Relaxed structures: ZrCo2As2

Films of ZrCo2As2 with (100) faces were cut to different thicknesses. Each has the bulk's composition, and bare surfaces. Indices refer to the conventional cell of the ordered crystal (P4/nmm). The in-plane lattice was held at the bulk's, and all atoms relaxed.

The (100) surface of ZrCo2As2 (P4/nmm), 4.0 Å film, spin-polarized, relaxed in PBEsol (VASP):
10
Lattice="3.9632 0 0 0 9.0732 0 0 0 14.9817" pbc="T T F"
As 0 4.4 5.868
As 1.982 7.69 6.395
Co 1.982 5.227 6.869
Co 0 8.726 6.936
Zr 1.982 2.554 6.994
Co 1.982 0.347 8.045
Zr 0 6.519 7.987
Co 0 3.847 8.112
As 0 1.383 8.586
As 1.982 4.673 9.114

The (100) surface of ZrCo2As2 (P4/nmm), 5.9 Å film, spin-polarized, relaxed in PBEsol (VASP):
15
Lattice="3.9632 0 0 0 9.0732 0 0 0 16.9633" pbc="T T F"
As 0 4.291 6.071
Co 1.982 5.463 6.399
As 1.982 7.815 6.478
Zr 1.982 2.423 6.824
Co 0 9.003 6.766
As 0 1.365 8.482
Co 0 3.688 8.482
As 1.982 4.764 8.482
Zr 0 6.938 8.482
Co 1.982 9.053 8.482
Zr 1.982 2.423 10.139
Co 0 9.003 10.197
As 1.982 7.815 10.486
Co 1.982 5.463 10.564
As 0 4.291 10.892

The (100) surface of ZrCo2As2 (P4/nmm), 7.9 Å film, spin-polarized, relaxed in PBEsol (VASP):
20
Lattice="3.9632 0 0 0 9.0732 0 0 0 18.945" pbc="T T F"
As 0 4.262 6.047
Co 1.982 5.473 6.345
As 1.982 7.845 6.458
Co 0 8.935 6.826
Zr 1.982 2.332 6.863
Co 0 3.572 8.411
As 1.982 4.685 8.396
Zr 0 6.833 8.464
Co 1.982 9.065 8.531
As 0 1.303 8.554
Co 0 0.008 10.414
As 1.982 7.771 10.391
Zr 1.982 2.24 10.481
As 0 4.389 10.549
Co 1.982 5.502 10.534
Co 1.982 0.139 12.119
Zr 0 6.741 12.082
As 0 1.228 12.487
Co 0 3.6 12.6
As 1.982 4.811 12.898
